Relaxed structures: Sc5InN6

In Sc5InN6, every Sc atom was replaced by Al, Ga or Y. Each began in the structure of Sc5InN6, and the atoms and the lattice relaxed within its symmetry.

Al5InN6 (P2/m), relaxed in PBEsol (VASP):
{"group": "P2/m", "cell": {"a": 5.11, "b": 2.939, "c": 7.228, "beta": 90.02}, "sites": [["Al", "1a", 0, 0, 0], ["Al", "2m", 0.331, 0, 0.3401], ["Al", "2n", 0.1642, 0.5, 0.6618], ["In", "1e", 0.5, 0.5, 0], ["N", "1c", 0, 0, 0.5], ["N", "1h", 0.5, 0.5, 0.5], ["N", "2m", 0.3175, 0, 0.8133], ["N", "2n", 0.1518, 0.5, 0.1753]]}

Ga5InN6 (P2/m), unstable to distortion according to a learned potential, relaxed in PBEsol (VASP):
{"group": "P2/m", "cell": {"a": 5.279, "b": 3.039, "c": 7.456, "beta": 90.02}, "sites": [["Ga", "1a", 0, 0, 0], ["Ga", "2m", 0.33, 0, 0.3401], ["Ga", "2n", 0.1639, 0.5, 0.665], ["In", "1e", 0.5, 0.5, 0], ["N", "1c", 0, 0, 0.5], ["N", "1h", 0.5, 0.5, 0.5], ["N", "2m", 0.3195, 0, 0.8198], ["N", "2n", 0.1568, 0.5, 0.1736]]}

Ga5InN6 (P2/m), held on the lattice of Sc5InN6, relaxed in PBEsol (VASP):
{"group": "P2/m", "cell": {"a": 5.517, "b": 3.19, "c": 7.791, "beta": 90.3}, "sites": [["Ga", "1a", 0, 0, 0], ["Ga", "2m", 0.303, 0, 0.3529], ["Ga", "2n", 0.16, 0.5, 0.6767], ["In", "1e", 0.5, 0.5, 0], ["N", "1c", 0, 0, 0.5], ["N", "1h", 0.5, 0.5, 0.5], ["N", "2m", 0.2704, 0, 0.8399], ["N", "2n", 0.1922, 0.5, 0.192]]}
